In2Ga3AlP6 (Pm)

This crystal was derived from Ga5AlP6 (Pm; itself made from GaP by substitution) by replacing 40% of the Ga by In in an ordered pattern.

The geometry is from PBE (VASP, 450 eV cutoff) under symmetry constraints. Single-point runs followed with the hybrid HSE06@PBE (GPAW). Values from the machine-learned potential PET-OMat-S follow a separate relaxation.

Computing times, on virtual CPUs of a shared server
Method | k-points | One run
PBE (VASP) | 4×6×3 | not given
HSE06@PBE (GPAW) | 2×4×2 | 3.3 min on 2 CPUs
PET-OMat-S | n/a | under 1 s on 1 CPU
One run is the wall time to compute the 12-atom cell from scratch, at fixed geometry with those k-points, plus any analysis of its bands, orbitals and charges, which differs between methods.

The formation energy's elemental references include orthorhombic P.

Property | Method and value
Band gap (eV) | PBE gives 1.05, HSE06@PBE gives 1.82
Formation energy (eV/atom) | PBE gives −0.372, PET-OMat-S gives −0.373
Volume per atom (Å³) | PBE gives 22.61, PET-OMat-S gives 22.62
Bulk modulus (GPa) | PET-OMat-S gives 70
Harmonic-mean electron mass (m_e) | PBE gives 0.103

In PBE the gap is direct; the valence edge is mainly P p; the conduction edge is mainly Ga s and P s.

At 0 K, PET-OMat-S finds no imaginary vibration in a supercell of 48 atoms. Its PBE energy of mixing from Ga5AlP6 and In5AlP6 in the Pm structure is +17 meV/atom.

data_In2Ga3AlP6
_symmetry_space_group_name_H-M 'Pm'
_symmetry_Int_Tables_number 6
_cell_length_a 6.93
_cell_length_b 3.994
_cell_length_c 9.802
_cell_angle_alpha 90
_cell_angle_beta 90.11
_cell_angle_gamma 90
loop_
_atom_site_label
_atom_site_fract_x
_atom_site_fract_y
_atom_site_fract_z
Al1 0.0038 0 0.9927
P1 0.4842 0.5 0.2618
P2 0.0169 0 0.2369
P3 0.8339 0.5 0.5926
P4 0.6812 0 0.9109
P5 0.3313 0 0.5867
P6 0.1533 0.5 0.9099
In1 0.4969 0.5 0.0016
Ga1 0.3295 0 0.3403
Ga2 0.1657 0.5 0.6669
In2 0.8366 0.5 0.3326
Ga3 0.6667 0 0.6671